Tetragonal ZnTaNO2 from first principles

ZnTaNO2 was built from CaTaNO2 (I4/mcm) by replacing Ca by Zn.

How was it computed?
Structure relaxed by r2SCAN in our DFT code. Also run on that structure: the hybrid HSE06 (our DFT code). Relaxed separately: PBEsol (our DFT code) and the machine-learned potential MACE-MPA-0+D3(BJ).

Computing times, on virtual CPUs of a shared AMD EPYC server
Method | k-points | One run
r2SCAN (our DFT code) | 6×6×6 | 24 s on 1 CPU
PBEsol (our DFT code) | 6×6×6 | 17 s on 1 CPU
mBEEF (VASP) | 6×6×6 | not given
r2SCAN+D3(BJ) (our DFT code) | 6×6×6 | 44 s on 1 CPU
HSE06 (our DFT code) | 4×4×4 | 54 s on 1 CPU
DSH (our DFT code) | 4×4×4 | 86 s on 1 CPU
MACE-MPA-0+D3(BJ) | n/a | under 1 s on 1 CPU
One run is the wall time to compute the 10-atom cell from scratch, at fixed geometry with those k-points, plus any analysis of its bands, orbitals and charges, which differs between methods. One run of DSH (our DFT code) leaves out the run for its permittivity.

A machine-learned potential finds that this structure, once disturbed, distorts and gains at least 270 meV per atom.

What does the calculation predict?
Band gap (eV): r2SCAN gives 0.47, HSE06 gives 1.31, PBEsol gives 0.00
Formation energy (eV/atom): r2SCAN gives −1.567, PBEsol gives −1.414, MACE-MPA-0+D3(BJ) gives −1.499
Volume per atom (Å³): r2SCAN gives 11.37, PBEsol gives 11.31, MACE-MPA-0+D3(BJ) gives 11.46
Harmonic-mean electron mass (m_e): r2SCAN gives 0.174
Harmonic-mean hole mass (m_e): r2SCAN gives 0.40

In r2SCAN the gap is direct; the valence edge is mainly N p; the conduction edge is mainly Zn s.

What is known of its stability?
At 0 K, PBEsol finds it unstable, with imaginary vibration at the zone centre (down to 298i cm⁻¹).

Where are the atoms?
{"space_group": "I4/mcm (No. 140)", "abc_angstrom": [5.312, 5.312, 8.056], "angles": [90, 90, 90], "sites": [["N", "4a", 0, 0, 0.25], ["O", "8h", 0.3378, 0.1622, 0], ["Zn", "4b", 0, 0.5, 0.25], ["Ta", "4c", 0, 0, 0]]}

Ta has 2 N at 2.01 and 4 O at 1.99 Å; Zn has 4 N at 2.66 and 4 O at 2.35 Å.